Relaxed structures from a DFT study of 2H-WS2 (P63/mmc) with Br on 6.25% of the S sites (2.3×10²¹ cm⁻³); bulk layered crystal, periodic array of neutral dopants, at the undoped r2SCAN+rVV10 lattice

They can include metastable forms, forms that only their symmetry keeps from distorting, and reference structures, such as a clean host or a free molecule. Many lattices were held, and may come from another functional.

A doped cell (W8S15Br), relaxed in r2SCAN+rVV10 on the undoped crystal's lattice:
{"group": "P3m1", "cell": {"a": 6.341, "c": 12.494}, "sites": [["Br", "1a", 0, 0, 0.3975], ["S", "1a", 0, 0, 0.1252], ["S", "1b", "1/3", "2/3", 0.6262], ["S", "1b", "1/3", "2/3", 0.8774], ["S", "3d", 0.0006, 0.5003, 0.3726], ["S", "3d", 0.333, 0.1665, 0.8772], ["S", "3d", 0.3341, 0.1671, 0.6266], ["S", "3d", 0.5011, 0.0021, 0.1207], ["W", "1a", 0, 0, 0.7517], ["W", "1b", "1/3", "2/3", 0.2469], ["W", "3d", 0.0005, 0.5002, 0.752], ["W", "3d", 0.3397, 0.1698, 0.2465]]}
